Relaxed structures: ZnAl2Se3Te

One point defect at a time was put into ZnAl2Se3Te: Al vacancy (site 2 of 2); Zn-on-Se antisite (site 3 of 3); Te vacancy. The perfect cell has 35 atoms. Its lattice was held, and the atoms relaxed.

ZnAl2Se3Te (P1), relaxed in HSE06:
35
Lattice="-8.4407 -2.7542 5.5573 3.0951 -8.4956 5.5696 8.5599 2.9863 5.5861" pbc="T T T"
Al -0.012 -2.836 2.704
Te 1.52 -1.187 4.015
Se -1.341 -4.237 4.137
Se 4.245 1.504 4.15
Zn 3.092 -8.49 5.572
Al 0.087 -5.534 5.579
Zn -2.736 -2.749 5.568
Zn 2.971 -2.749 5.576
Al 5.673 0.207 5.592
Se -1.233 -6.968 6.998
Se 4.474 -6.968 7.006
Se -4.214 -4.174 6.99
Se 1.494 -4.174 6.999
Se -1.355 -1.227 7.002
Se 4.353 -1.227 7.01
Se 7.08 1.567 7.011
Al -2.745 -5.59 8.27
Al 2.962 -5.591 8.278
Al 2.841 0.15 8.282
Te -1.092 -9.682 9.576
Te -1.214 -3.941 9.581
Te 4.494 -3.941 9.589
Te 10.201 -3.941 9.597
Se -4.075 -6.991 9.703
Se 1.632 -6.991 9.711
Se 1.511 -1.25 9.715
Al -2.646 -8.288 11.145
Zn 0.237 -5.503 11.142
Zn 5.945 -5.503 11.15
Al 3.061 -8.289 11.153
Al 2.94 -2.548 11.157
Se -1.24 -6.929 12.564
Se 4.467 -6.929 12.572
Se 1.619 -3.982 12.575
Al 0.228 -8.345 13.843

ZnAl2Se3Te (P1), relaxed in PBEsol:
35
Lattice="-8.3417 -2.7282 5.5307 3.0434 -8.3728 5.5406 8.4484 2.9388 5.5329" pbc="T T T"
Al -0.02 -2.799 2.69
Te 1.543 -1.151 3.969
Se -1.386 -4.211 4.087
Se 4.134 1.447 4.084
Zn 3.044 -8.371 5.544
Al 0.072 -5.455 5.549
Zn -2.706 -2.722 5.536
Zn 2.929 -2.717 5.539
Al 5.592 0.203 5.546
Se -1.199 -6.924 6.983
Se 4.436 -6.919 6.985
Se -4.193 -4.067 6.974
Se 1.442 -4.062 6.977
Se -1.315 -1.27 6.978
Se 4.321 -1.266 6.98
Se 6.962 1.596 6.974
Al -2.727 -5.523 8.223
Al 2.908 -5.518 8.226
Al 2.793 0.135 8.221
Te -1.048 -9.528 9.508
Te -1.163 -3.875 9.503
Te 4.472 -3.87 9.505
Te 10.107 -3.866 9.507
Se -4.093 -6.934 9.62
Se 1.543 -6.93 9.622
Se 1.428 -1.276 9.617
Al -2.635 -8.179 11.082
Al 3 -8.174 11.084
Zn 0.223 -5.441 11.072
Zn 5.858 -5.437 11.074
Al 2.885 -2.521 11.079
Se -1.264 -6.786 12.51
Se 4.371 -6.781 12.512
Se 1.614 -3.989 12.513
Al 0.201 -8.242 13.759

A neutral Al vacancy (site 2 of 2) in ZnAl2Se3Te (P1), 35-atom cell, spin-polarized, relaxed in HSE06:
34
Lattice="-8.4407 -2.7542 5.5573 3.0951 -8.4956 5.5696 8.5599 2.9863 5.5861" pbc="T T T"
Al -0.022 -2.779 2.648
Te 1.519 -1.057 3.931
Se -1.29 -4.206 4.101
Se 4.226 1.493 4.141
Zn 3.121 -2.766 5.538
Al 0.104 -5.537 5.558
Zn -2.598 -2.726 5.577
Al 5.6 0.206 5.636
Zn 2.947 -8.465 5.654
Se -4.201 -4.11 6.901
Se -1.258 -6.89 7
Se 1.565 -4.216 6.954
Se -1.125 -1.326 7.057
Se 4.239 -1.079 7.127
Se 6.927 1.585 7.087
Se 4.397 -7.27 7.221
Al 2.995 -5.655 8.279
Al -2.879 -5.579 8.296
Al 2.824 0.379 8.482
Te 10.12 -3.987 9.509
Te 4.525 -3.928 9.517
Te -1.288 -3.962 9.647
Se -4.112 -6.972 9.671
Te -0.839 -9.345 9.816
Se 1.686 -6.928 9.825
Se 1.505 -1.131 9.775
Zn 0.094 -5.611 11.139
Zn 5.985 -5.426 11.134
Al 2.949 -2.53 11.113
Al 3.135 -8.218 11.231
Se -1.28 -7.743 11.946
Se 1.539 -3.957 12.501
Se 4.503 -6.782 12.632
Al 0.262 -8.524 13.721

A neutral Al vacancy (site 2 of 2) in ZnAl2Se3Te (P1), 35-atom cell, spin-polarized, relaxed in PBEsol:
34
Lattice="-8.3417 -2.7282 5.5307 3.0434 -8.3728 5.5406 8.4484 2.9388 5.5329" pbc="T T T"
Al -0.028 -2.746 2.651
Te 1.578 -1.065 3.904
Se -1.351 -4.182 4.056
Se 4.127 1.447 4.083
Al 0.085 -5.446 5.536
Zn -2.598 -2.685 5.533
Zn 3.034 -2.737 5.507
Zn 2.914 -8.331 5.637
Al 5.517 0.197 5.597
Se -4.189 -4.019 6.892
Se -1.223 -6.849 6.989
Se 1.493 -4.086 6.951
Se -1.114 -1.359 7.016
Se 4.395 -7.134 7.097
Se 4.185 -1.13 7.083
Se 6.8 1.613 7.073
Al 2.972 -5.576 8.183
Al -2.844 -5.512 8.251
Al 2.773 0.356 8.427
Te 4.511 -3.858 9.435
Te 10.04 -3.896 9.438
Se -4.073 -6.927 9.65
Te -1.227 -3.901 9.581
Te -0.845 -9.21 9.711
Se 1.628 -6.866 9.706
Se 1.405 -1.176 9.676
Al 2.886 -2.518 11.032
Al 3.084 -8.123 11.143
Zn 0.088 -5.574 11.095
Zn 5.889 -5.373 11.062
Se -1.306 -7.566 11.901
Se 1.53 -3.981 12.45
Se 4.395 -6.651 12.564
Al 0.236 -8.385 13.643

A neutral Al vacancy (site 2 of 2) in ZnAl2Se3Te (P1), 35-atom cell, spin-polarized, relaxed in r2SCAN:
34
Lattice="-8.4235 -2.7532 5.5699 3.078 -8.4628 5.5806 8.5364 2.9753 5.5848" pbc="T T T"
Al -0.023 -2.779 2.657
Te 1.537 -1.083 3.954
Se -1.308 -4.19 4.114
Se 4.212 1.486 4.145
Zn 3.091 -2.761 5.548
Al 0.092 -5.509 5.578
Zn -2.616 -2.71 5.58
Al 5.583 0.201 5.642
Zn 2.938 -8.427 5.667
Se -4.195 -4.098 6.917
Se -1.258 -6.884 7.012
Se 1.545 -4.175 6.971
Se -1.141 -1.328 7.056
Se 4.222 -1.096 7.125
Se 6.912 1.587 7.09
Se 4.386 -7.215 7.179
Al -2.872 -5.57 8.31
Al 2.987 -5.632 8.268
Al 2.801 0.358 8.483
Te 10.101 -3.963 9.533
Te 4.525 -3.92 9.529
Se -4.116 -6.956 9.699
Te -1.275 -3.964 9.671
Te -0.877 -9.324 9.826
Se 1.675 -6.904 9.821
Se 1.478 -1.148 9.781
Zn 5.958 -5.418 11.146
Al 2.932 -2.531 11.124
Al 3.112 -8.195 11.238
Zn 0.095 -5.614 11.167
Se -1.285 -7.662 12.003
Se 1.533 -3.967 12.518
Se 4.478 -6.757 12.639
Al 0.245 -8.483 13.755

A neutral Zn-on-Se antisite (site 3 of 3) in ZnAl2Se3Te (P1), 35-atom cell, relaxed in HSE06:
35
Lattice="-8.4407 -2.7542 5.5573 3.0951 -8.4956 5.5696 8.5599 2.9863 5.5861" pbc="T T T"
Al -0.009 -2.79 2.695
Te 1.561 -1.169 3.976
Se -1.318 -4.215 4.116
Zn 2.932 -2.815 5.519
Zn -2.72 -2.665 5.539
Al 5.65 0.205 5.526
Al 0.083 -5.509 5.609
Zn 8.512 2.912 5.618
Se 4.273 -1.201 6.931
Se -1.229 -6.987 6.985
Se 4.344 -7.036 7.034
Se -4.094 -4.138 6.994
Se -1.343 -1.173 7.013
Se 7.011 1.536 7.011
Se 1.44 -4.134 7.053
Al -2.779 -5.692 8.311
Al 2.908 -5.594 8.296
Al 2.813 0.161 8.28
Se -4.337 -7.084 9.487
Te 4.554 -3.965 9.515
Te -1.213 -9.652 9.631
Se 7.462 -6.882 9.554
Te 10.256 -3.908 9.686
Se 1.513 -1.277 9.713
Se 1.641 -7.006 9.793
Te -1.255 -4.455 10.079
Al -2.977 -8.266 11.105
Al 3.131 -8.328 11.137
Zn 6.025 -5.542 11.078
Al 3.071 -2.464 11.105
Zn 0.791 -5.799 11.762
Zn -1.499 -6.677 12.137
Se 4.493 -6.905 12.522
Se 1.784 -3.799 12.636
Al 0.303 -8.03 13.651

A neutral Zn-on-Se antisite (site 3 of 3) in ZnAl2Se3Te (P1), 35-atom cell, relaxed in PBEsol:
35
Lattice="-8.3417 -2.7282 5.5307 3.0434 -8.3728 5.5406 8.4484 2.9388 5.5329" pbc="T T T"
Al -0.013 -2.74 2.671
Te 1.591 -1.134 3.939
Se -1.355 -4.187 4.05
Zn 2.884 -2.788 5.496
Zn -2.668 -2.643 5.499
Al 5.562 0.213 5.476
Al 0.066 -5.436 5.567
Zn 8.398 2.862 5.556
Se 4.238 -1.232 6.904
Se 4.308 -6.988 7.017
Se -1.195 -6.944 6.966
Se -4.059 -4.034 6.974
Se 1.381 -4.032 7.031
Se -1.317 -1.213 6.998
Se 6.883 1.576 6.976
Al 2.852 -5.524 8.248
Al 2.758 0.155 8.224
Al -2.754 -5.626 8.27
Se -4.33 -7.022 9.435
Se 7.291 -6.818 9.448
Te 4.543 -3.894 9.409
Te -1.168 -9.491 9.578
Te 10.136 -3.855 9.581
Se 1.428 -1.304 9.617
Se 1.551 -6.942 9.715
Te -1.198 -4.412 10.04
Zn 5.933 -5.474 10.996
Al 3.032 -2.432 11.012
Al -2.952 -8.157 11.071
Al 3.069 -8.22 11.077
Zn 0.783 -5.776 11.729
Zn -1.509 -6.522 12.047
Se 4.394 -6.751 12.46
Se 1.789 -3.783 12.566
Al 0.226 -7.917 13.521

A neutral Zn-on-Se antisite (site 3 of 3) in ZnAl2Se3Te (P1), 35-atom cell, relaxed in r2SCAN:
35
Lattice="-8.4235 -2.7532 5.5699 3.078 -8.4628 5.5806 8.5364 2.9753 5.5848" pbc="T T T"
Al -0.01 -2.777 2.698
Te 1.564 -1.166 3.992
Se -1.328 -4.199 4.116
Zn 2.914 -2.803 5.537
Zn -2.712 -2.667 5.544
Al 5.626 0.205 5.535
Al 0.067 -5.49 5.618
Zn 8.482 2.907 5.608
Se 4.257 -1.208 6.944
Se -1.238 -6.975 6.994
Se 4.326 -7.015 7.037
Se -4.088 -4.113 7.004
Se -1.35 -1.189 7.022
Se 6.994 1.546 7.009
Se 1.425 -4.112 7.062
Al -2.783 -5.676 8.324
Al 2.89 -5.575 8.309
Al 2.795 0.158 8.288
Se -4.331 -7.058 9.529
Te 4.546 -3.951 9.526
Se 7.411 -6.866 9.57
Te -1.203 -9.623 9.652
Te 10.209 -3.902 9.686
Se 1.489 -1.275 9.723
Se 1.623 -6.98 9.81
Te -1.247 -4.45 10.098
Al -2.962 -8.242 11.137
Zn 5.993 -5.526 11.089
Al 3.053 -2.456 11.116
Al 3.106 -8.299 11.162
Zn 0.78 -5.787 11.79
Zn -1.452 -6.674 12.121
Se 4.467 -6.866 12.541
Se 1.778 -3.796 12.648
Al 0.262 -8.016 13.658

A neutral Te vacancy in ZnAl2Se3Te (P1), 35-atom cell, relaxed in HSE06:
34
Lattice="-8.4407 -2.7542 5.5573 3.0951 -8.4956 5.5696 8.5599 2.9863 5.5861" pbc="T T T"
Al -0.076 -2.294 3.091
Se -1.331 -4.13 4.132
Se 4.295 1.488 4.098
Al -0.074 -0.228 5.058
Al 0.077 -5.518 5.495
Zn 3.056 -8.442 5.553
Zn -2.82 -2.817 5.611
Al 5.745 0.258 5.572
Zn 3.386 -3.039 5.854
Se -1.253 -6.958 6.926
Se 1.506 -4.141 6.948
Se -1.362 -1.284 6.881
Se 4.441 -1.217 7.006
Se 6.996 1.728 7.014
Se 4.441 -6.969 7.058
Se -4.263 -4.148 7.118
Al 2.762 0.081 8.195
Al -2.694 -5.573 8.269
Al 2.913 -5.578 8.326
Te -1.156 -9.763 9.531
Te 10.228 -3.908 9.505
Te -1.148 -3.953 9.616
Se -4.019 -7.065 9.661
Te 4.414 -3.916 9.677
Se 1.487 -1.248 9.741
Se 1.577 -6.922 9.761
Zn 5.913 -5.582 11.098
Al -2.607 -8.364 11.162
Zn 0.288 -5.385 11.342
Al 2.874 -2.498 11.279
Se 4.444 -7.297 12.185
Se -1.24 -6.96 12.577
Se 1.471 -3.646 12.83
Al 0.292 -8.378 13.774

A neutral Te vacancy in ZnAl2Se3Te (P1), 35-atom cell, relaxed in PBEsol:
34
Lattice="-8.3417 -2.7282 5.5307 3.0434 -8.3728 5.5406 8.4484 2.9388 5.5329" pbc="T T T"
Al -0.059 -2.279 3.071
Se 4.182 1.433 4.034
Se -1.373 -4.109 4.07
Al -0.048 -0.236 5.025
Zn 3.011 -8.323 5.528
Al 0.056 -5.45 5.462
Al 5.666 0.258 5.521
Zn -2.788 -2.789 5.575
Zn 3.313 -3.003 5.8
Se -1.223 -6.92 6.918
Se 1.44 -4.032 6.923
Se -1.311 -1.319 6.855
Se 4.397 -6.92 7.042
Se 4.406 -1.243 6.974
Se 6.888 1.746 6.977
Se -4.244 -4.042 7.095
Al 2.723 0.078 8.14
Al -2.682 -5.504 8.221
Al 2.86 -5.498 8.273
Te 10.132 -3.841 9.418
Te -1.107 -9.598 9.47
Te -1.097 -3.89 9.532
Se -4.046 -7.003 9.577
Te 4.403 -3.84 9.583
Se 1.411 -1.27 9.646
Se 1.499 -6.849 9.69
Zn 5.833 -5.504 11.025
Al -2.602 -8.247 11.107
Al 2.828 -2.477 11.193
Zn 0.272 -5.324 11.269
Se 4.341 -7.14 12.132
Se -1.266 -6.815 12.53
Se 1.467 -3.668 12.759
Al 0.265 -8.279 13.687

A neutral Te vacancy in ZnAl2Se3Te (P1), 35-atom cell, relaxed in r2SCAN:
34
Lattice="-8.4235 -2.7532 5.5699 3.078 -8.4628 5.5806 8.5364 2.9753 5.5848" pbc="T T T"
Al -0.064 -2.295 3.095
Se -1.342 -4.12 4.137
Se 4.269 1.481 4.101
Al -0.063 -0.225 5.074
Al 0.065 -5.502 5.507
Zn 3.039 -8.413 5.567
Zn -2.816 -2.813 5.619
Al 5.725 0.259 5.577
Zn 3.357 -3.027 5.846
Se -1.258 -6.947 6.941
Se -1.359 -1.294 6.888
Se 1.494 -4.113 6.953
Se 4.415 -1.224 7.001
Se 6.985 1.726 7.017
Se 4.421 -6.955 7.069
Se -4.259 -4.125 7.126
Al 2.747 0.079 8.205
Al -2.701 -5.56 8.283
Al 2.896 -5.557 8.336
Te 10.201 -3.902 9.521
Te -1.156 -9.73 9.558
Te -1.145 -3.949 9.634
Se -4.032 -7.046 9.676
Te 4.41 -3.904 9.688
Se 1.558 -6.898 9.774
Se 1.469 -1.248 9.75
Zn 5.889 -5.561 11.113
Al -2.618 -8.337 11.188
Al 2.858 -2.495 11.29
Zn 0.28 -5.376 11.353
Se 4.419 -7.246 12.214
Se -1.246 -6.928 12.596
Se 1.468 -3.663 12.837
Al 0.274 -8.36 13.795
